Relaxed structures: Fe2ZrO5

One point defect at a time was put into Fe2ZrO5: O vacancy (next to 2 Fe and 2 Zr); Zr-on-Fe antisite; O interstitial. The perfect cell has 48 atoms. Its lattice was held, and the atoms relaxed.

A neutral O vacancy (next to 2 Fe and 2 Zr) in Fe2ZrO5 (Cmcm), 48-atom cell, spin-polarized, relaxed in r2SCAN (doubtful: the run may have ended in a false, metastable or unconverged electronic or spin state):
47
Lattice="5.6922 5.0376 0 -5.6922 5.0376 0 0 0 10.383" pbc="T T T"
Fe 0.006 1.371 0.56
Fe -1.903 6.408 0.56
Fe 1.897 6.439 0.617
O 1.897 1.966 0.74
O -1.929 1.924 0.819
O 0.031 6.962 0.819
O -1.924 4.606 1.184
O 1.897 4.625 1.232
O 0.026 9.643 1.184
O 0.005 2.382 2.602
Zr -1.859 3.127 2.566
Zr 1.897 3.156 2.612
O -1.902 7.419 2.602
Zr -0.038 8.165 2.566
O -1.949 4.584 3.983
O 1.897 4.58 4.033
O 0.051 9.621 3.983
O -2.032 1.919 4.3
O 0.135 6.956 4.3
O 1.897 1.965 4.491
Fe -0.013 1.377 4.566
Fe -1.885 6.415 4.566
Fe 1.897 6.343 4.761
Fe 1.897 3.615 5.771
Fe -1.925 3.709 5.762
Fe 0.027 8.747 5.762
O -0.07 3.062 5.872
O -1.828 8.099 5.872
O 1.897 8.097 5.957
O -0.033 0.448 6.389
O -1.865 5.486 6.389
O 1.897 5.425 6.458
O 1.897 2.699 7.73
Zr -0.011 1.925 7.765
O -1.903 2.71 7.82
Zr 1.897 6.943 7.84
Zr -1.887 6.962 7.765
O 0.006 7.748 7.82
O -0.01 0.46 9.179
O -1.887 5.497 9.179
O 1.897 5.464 9.191
O -0.01 3.067 9.683
O -1.887 8.105 9.683
O 1.897 8.128 9.675
Fe -1.899 3.694 9.772
Fe 1.897 3.688 9.84
Fe 0.002 8.731 9.772

A neutral O vacancy (next to 2 Fe and 2 Zr) in Fe2ZrO5 (Cmcm), 48-atom cell, spin-polarized, relaxed in PBEsol (doubtful):
47
Lattice="5.6586 5.0324 0 -5.6586 5.0324 0 0 0 10.2902" pbc="T T T"
Fe -0.001 1.366 0.583
Fe -1.885 6.399 0.583
O 1.886 1.981 0.697
Fe 1.886 6.447 0.658
O -1.943 1.865 0.836
O 0.056 6.897 0.836
O -1.929 4.587 1.172
O 1.886 4.627 1.219
O 0.043 9.619 1.172
Zr -1.845 3.1 2.544
Zr -0.042 8.133 2.544
O 0.012 2.352 2.57
Zr 1.886 3.139 2.582
O -1.898 7.384 2.57
O -1.964 4.568 3.954
O 1.886 4.572 3.983
O 0.078 9.601 3.954
O -2.014 1.864 4.234
O 0.128 6.896 4.234
O 1.886 1.943 4.446
Fe -0.009 1.348 4.542
Fe -1.877 6.38 4.542
Fe 1.886 6.337 4.705
Fe 1.886 3.63 5.713
Fe -1.913 3.717 5.745
Fe 0.027 8.75 5.745
O -0.072 3.044 5.788
O -1.814 8.077 5.788
O 1.886 8.07 5.862
O -0.042 0.465 6.339
O -1.844 5.498 6.339
O 1.886 5.425 6.392
Zr -0.009 1.963 7.71
O 1.886 2.738 7.675
O -1.901 2.75 7.727
Zr -1.877 6.995 7.71
O 0.015 7.783 7.727
Zr 1.886 6.947 7.772
O 0 0.479 9.081
O -1.886 5.511 9.081
O 1.886 5.466 9.098
O -0.04 3.078 9.612
O -1.846 8.11 9.612
O 1.886 8.122 9.606
Fe -1.897 3.731 9.669
Fe 0.011 8.763 9.669
Fe 1.886 3.705 9.77

A neutral Zr-on-Fe antisite in Fe2ZrO5 (Cmcm), 48-atom cell, spin-polarized, relaxed in r2SCAN:
48
Lattice="5.6922 5.0376 0 -5.6922 5.0376 0 0 0 10.383" pbc="T T T"
Fe 0.031 1.348 0.571
Fe -1.929 6.386 0.571
Zr 1.897 6.4 0.602
O -1.837 1.926 0.782
O 1.897 1.901 0.768
O -0.06 6.964 0.782
O 1.897 4.507 1.197
O -1.882 4.588 1.191
O -0.015 9.626 1.191
O 1.897 7.449 2.543
O -0.002 2.326 2.647
Zr 1.897 3.063 2.635
Zr -1.863 3.175 2.625
O -1.895 7.364 2.647
Zr -0.035 8.213 2.625
O -1.871 4.621 4.011
O 1.897 4.592 3.973
O -0.027 9.658 4.011
O 1.897 1.94 4.498
O -1.929 1.967 4.465
O 0.032 7.005 4.465
Fe -0.022 1.386 4.628
Fe -1.876 6.423 4.628
Fe 1.897 6.387 4.625
Fe -1.895 3.686 5.784
Fe 1.897 3.667 5.765
Fe -0.002 8.724 5.784
O -0.006 3.087 5.906
O -1.891 8.125 5.906
O 1.897 8.147 5.923
O -0.024 0.451 6.396
O -1.873 5.489 6.396
O 1.897 5.482 6.371
Zr 1.897 6.975 7.737
Zr -0.004 1.924 7.776
O -1.898 2.714 7.774
O 1.897 2.7 7.759
Zr -1.894 6.962 7.776
O 0.001 7.751 7.774
O 1.897 5.466 9.136
O -0.001 0.459 9.18
O -1.896 5.496 9.18
O 1.897 8.097 9.632
O 0.003 3.062 9.656
Fe 1.897 3.612 9.737
O -1.9 8.1 9.656
Fe -1.863 3.689 9.753
Fe -0.035 8.726 9.753

A neutral Zr-on-Fe antisite in Fe2ZrO5 (Cmcm), 48-atom cell, spin-polarized, relaxed in PBEsol:
48
Lattice="5.6586 5.0324 0 -5.6586 5.0324 0 0 0 10.2902" pbc="T T T"
Fe 0.031 1.328 0.589
Fe -1.917 6.36 0.589
Zr 1.886 6.39 0.586
O 1.886 1.912 0.727
O -1.818 1.906 0.776
O -0.068 6.939 0.776
O 1.886 4.498 1.19
O -1.891 4.565 1.176
O 0.005 9.597 1.176
O 1.886 7.43 2.511
O 0.003 2.286 2.615
Zr 1.886 3.042 2.613
Zr -1.85 3.143 2.61
O -1.889 7.318 2.615
Zr -0.036 8.175 2.61
O 1.886 4.577 3.926
O -1.844 4.61 3.968
O -0.042 9.642 3.968
O -1.92 1.955 4.438
O 0.034 6.988 4.438
O 1.886 1.926 4.473
Fe -0.019 1.368 4.58
Fe -1.867 6.401 4.58
Fe 1.886 6.361 4.578
Fe -1.881 3.698 5.741
Fe 1.886 3.677 5.72
Fe -0.005 8.731 5.741
O -0.004 3.097 5.848
O -1.882 8.129 5.848
O 1.886 8.158 5.859
O -0.025 0.457 6.347
O -1.861 5.489 6.347
O 1.886 5.478 6.317
Zr -0.004 1.945 7.704
O -1.887 2.741 7.716
O 1.886 2.727 7.707
Zr -1.882 6.977 7.704
Zr 1.886 6.988 7.655
O 0.001 7.773 7.716
O 1.886 5.463 9.035
O -0.001 0.464 9.094
O -1.885 5.496 9.094
O 1.886 8.096 9.548
O -0.004 3.077 9.578
Fe 1.886 3.619 9.649
O -1.883 8.109 9.578
Fe -1.852 3.707 9.655
Fe -0.035 8.74 9.655

A neutral O interstitial in Fe2ZrO5 (Cmcm), 48-atom cell, spin-polarized, relaxed in r2SCAN:
49
Lattice="5.6922 5.0376 0 -5.6922 5.0376 0 0 0 10.383" pbc="T T T"
Fe -0.022 1.384 0.606
Fe -1.875 6.422 0.606
Fe 1.897 6.418 0.566
O -1.925 1.982 0.747
O 1.897 1.965 0.748
O 0.027 7.019 0.747
O -1.893 4.614 1.209
O 1.897 4.613 1.171
O -0.005 9.651 1.209
Zr 1.897 3.126 2.543
O -0.014 2.314 2.575
Zr -1.89 3.153 2.618
O -1.883 7.351 2.576
Zr -0.008 8.191 2.618
O 1.897 7.4 2.677
O 1.154 4.652 3.926
O 2.641 4.652 3.926
O -1.901 4.652 4.007
O 0.004 9.69 4.007
O -1.856 2.063 4.516
O 1.897 2.066 4.474
O -0.042 7.101 4.516
Fe 0.008 1.413 4.626
Fe -1.905 6.451 4.626
Fe 1.897 6.511 4.638
Fe -1.876 3.724 5.785
Fe 1.897 3.712 5.794
Fe -0.021 8.762 5.785
O 1.897 8.15 5.915
O 0.001 3.122 5.995
O -1.899 8.16 5.995
O 1.897 5.525 6.336
O 0.019 0.487 6.399
O -1.917 5.525 6.399
Zr -0.005 1.951 7.813
O -1.905 2.735 7.814
O 1.897 2.75 7.824
Zr -1.893 6.989 7.813
Zr 1.897 6.986 7.788
O 0.008 7.772 7.814
O -0.014 0.466 9.21
O -1.883 5.503 9.21
O 1.898 5.502 9.168
O -0.003 3.098 9.688
O -1.894 8.136 9.688
O 1.897 8.144 9.657
Fe -1.902 3.702 9.817
Fe 1.897 3.695 9.791
Fe 0.004 8.739 9.817

A neutral O interstitial in Fe2ZrO5 (Cmcm), 48-atom cell, spin-polarized, relaxed in PBEsol:
49
Lattice="5.6586 5.0324 0 -5.6586 5.0324 0 0 0 10.2902" pbc="T T T"
Fe -0.024 1.365 0.607
Fe -1.862 6.397 0.607
Fe 1.886 6.395 0.569
O 1.886 1.939 0.734
O -1.918 1.969 0.734
O 0.032 7.001 0.734
O 1.886 4.6 1.15
O -1.876 4.6 1.202
O -0.011 9.633 1.202
Zr 1.886 3.102 2.511
O -0.015 2.283 2.557
Zr -1.88 3.129 2.597
O -1.871 7.316 2.557
Zr -0.007 8.161 2.597
O 1.886 7.371 2.667
O 1.151 4.646 3.867
O 2.622 4.646 3.867
O -1.897 4.643 3.965
O 0.011 9.675 3.965
O -1.831 2.065 4.498
O 1.886 2.08 4.45
O -0.055 7.097 4.498
Fe 0.01 1.398 4.563
Fe -1.896 6.431 4.563
Fe 1.886 6.502 4.61
Fe -1.863 3.737 5.745
Fe 1.886 3.721 5.747
Fe -0.023 8.769 5.745
O -0.002 3.145 5.945
O 1.886 8.149 5.853
O -1.885 8.177 5.945
O 0.033 0.496 6.34
O -1.919 5.528 6.34
O 1.886 5.52 6.271
Zr -0.004 1.968 7.742
O -1.894 2.755 7.747
Zr -1.882 7 7.742
Zr 1.886 6.998 7.719
O 0.008 7.787 7.747
O 1.886 2.77 7.765
O -0.022 0.465 9.123
O -1.864 5.497 9.123
O 1.886 5.498 9.071
O -0.003 3.092 9.619
O -1.883 8.124 9.619
O 1.886 8.141 9.579
Fe -1.889 3.708 9.72
Fe 1.886 3.703 9.69
Fe 0.003 8.74 9.72
